Relaxed structures from a DFT study of interstitial H in Si3N4 (P31c)

They can include metastable forms and reference structures, such as a clean host or a free molecule. Learned potentials proposed many of the starting structures, and made any amorphous part.

A periodic cell (HN48Si36, atomic moments summing to 0.5 μB), relaxed in r2SCAN:
85
Lattice="3.8763 -6.7139 5.6197 -7.7525 0 5.6197 -3.8763 -6.7139 -5.6197" pbc="T T T"
N -3.864 -6.717 -3.976
N -2.656 -8.849 -2.593
N -6.317 -6.694 -2.594
N -2.615 -4.609 -2.6
N -1.676 -11.114 -1.279
N -5.024 -9.335 -1.276
N -8.767 -6.404 -1.275
N -1.015 -6.407 -1.277
N -5.55 -4.397 -1.277
N -1.152 -2.619 -1.28
Si -3.552 -8.416 -1.169
N -3.865 -6.714 -1.165
Si -5.495 -6.134 -1.169
Si -2.547 -5.593 -1.17
Si -1.341 -9.989 0
Si -6.169 -9.605 -0.001
Si -7.961 -7.264 -0.001
Si -0.209 -7.262 0
Si -5.22 -3.275 0.006
Si -2.287 -2.893 0.005
N -2.62 -8.829 0.216
N -6.318 -6.734 0.216
N -2.657 -4.579 0.215
N -1.157 -10.822 1.526
N -5.556 -9.027 1.531
N -8.767 -7.022 1.532
N -1.027 -7.003 1.523
N -5.026 -4.095 1.536
N -1.671 -2.316 1.534
Si 0.323 -11.731 1.638
Si -10.299 -7.838 1.64
Si -2.551 -7.834 1.638
Si -5.496 -7.293 1.641
N -3.867 -6.713 1.644
Si -3.552 -5.013 1.641
Si -1.618 -0.581 1.642
N -3.867 -11.189 2.499
N -7.74 -4.477 2.5
N 0.013 -4.476 2.5
Si -4.084 -12.876 2.813
Si -2.293 -10.538 2.809
Si -5.217 -10.153 2.809
Si -7.962 -6.164 2.81
Si -0.21 -6.165 2.807
Si -6.169 -3.825 2.813
Si 1.584 -3.823 2.81
Si -9.092 -3.442 2.807
Si -1.338 -3.442 2.812
N -6.495 -11.315 3.027
N -2.665 -8.85 3.022
N -6.318 -6.693 3.026
N 1.439 -6.684 3.021
N -2.619 -4.601 3.026
N -6.532 -2.136 3.028
H 0.014 -8.921 3.074
N -5.026 -9.334 4.341
N -1.013 -6.411 4.343
N -5.553 -4.399 4.345
Si -2.547 -5.594 4.45
Si -6.424 -12.306 4.451
Si -3.553 -8.417 4.45
N -3.865 -6.715 4.455
Si -5.495 -6.134 4.45
Si 2.259 -6.134 4.45
Si -7.429 -1.701 4.451
N -7.742 -8.952 5.318
N 0.012 -8.952 5.339
N -3.864 -2.237 5.306
Si -6.168 -9.605 5.62
Si -0.21 -7.259 5.628
Si -5.214 -3.273 5.621
N -6.533 -11.292 5.836
N -2.62 -8.827 5.837
N -6.317 -6.734 5.836
N 1.436 -6.736 5.836
N -2.655 -4.58 5.835
N -6.496 -2.116 5.835
N -5.535 -9.029 7.145
N -1.018 -7.016 7.156
N -5.021 -4.09 7.155
Si -2.549 -7.836 7.263
Si -5.491 -7.293 7.258
N -3.863 -6.712 7.264
Si -3.549 -5.011 7.26
N -3.865 -6.714 10.074

A periodic cell (HN48Si36, atomic moments summing to 0.5 μB), relaxed in r2SCAN:
85
Lattice="3.8763 -6.7139 5.6197 -7.7525 0 5.6197 -3.8763 -6.7139 -5.6197" pbc="T T T"
N -3.867 -6.713 -3.976
N -2.665 -8.85 -2.598
N -6.318 -6.692 -2.593
N -2.619 -4.601 -2.594
N -1.674 -11.111 -1.277
N -5.027 -9.333 -1.279
N -8.767 -6.407 -1.277
N -1.013 -6.411 -1.276
N -5.552 -4.399 -1.275
N -1.147 -2.621 -1.276
Si -3.553 -8.417 -1.169
N -3.865 -6.715 -1.165
Si -5.495 -6.134 -1.169
Si -2.547 -5.594 -1.17
Si -1.344 -9.99 0.007
Si -6.168 -9.605 0
Si -7.962 -7.262 0
Si -0.21 -7.259 0.008
Si -5.214 -3.273 0.001
Si -2.293 -2.892 -0.001
N -2.621 -8.827 0.217
N -6.318 -6.734 0.216
N -2.654 -4.58 0.215
N -1.15 -10.809 1.536
N -5.535 -9.028 1.525
N -8.779 -7.003 1.523
N -1.018 -7.016 1.537
N -5.021 -4.091 1.535
N -1.679 -2.313 1.531
Si 0.324 -11.727 1.641
Si -10.304 -7.834 1.638
Si -2.549 -7.836 1.643
Si -5.491 -7.292 1.638
N -3.863 -6.712 1.644
Si -3.549 -5.011 1.64
Si -1.62 -0.579 1.641
N -3.863 -11.191 2.5
N -7.74 -4.476 2.5
N 0.009 -4.475 2.499
Si -4.086 -12.878 2.81
Si -2.293 -10.539 2.813
Si -5.216 -10.156 2.807
Si -7.963 -6.165 2.807
Si -0.208 -6.162 2.813
Si -6.168 -3.823 2.81
Si 1.583 -3.824 2.809
Si -9.09 -3.443 2.812
Si -1.341 -3.44 2.808
N -6.492 -11.322 3.02
N -2.656 -8.85 3.028
N -6.314 -6.684 3.021
N 1.435 -6.694 3.026
N -2.619 -4.601 3.027
N -6.532 -2.135 3.027
H -7.738 -8.921 3.075
N -5.028 -9.333 4.34
N -1.014 -6.404 4.345
N -5.552 -4.4 4.341
Si -6.424 -12.307 4.449
Si -3.552 -8.415 4.452
N -3.865 -6.714 4.455
Si -5.494 -6.134 4.451
Si 2.257 -6.134 4.45
Si -2.548 -5.592 4.451
Si -7.428 -1.702 4.45
N -7.741 -8.952 5.339
N 0.013 -8.951 5.306
N -3.865 -2.238 5.318
Si -6.163 -9.607 5.625
Si -0.208 -7.264 5.619
Si -5.217 -3.275 5.62
N -6.533 -11.293 5.835
N -2.619 -8.829 5.835
N -6.317 -6.736 5.836
N 1.435 -6.734 5.836
N -2.657 -4.578 5.836
N -6.496 -2.115 5.835
N -5.033 -4.109 7.146
N -5.547 -9.03 7.154
N -1.015 -7.021 7.152
Si -2.547 -7.838 7.26
Si -5.494 -7.295 7.261
N -3.864 -6.717 7.264
Si -3.553 -5.017 7.258
N -3.865 -6.714 10.074
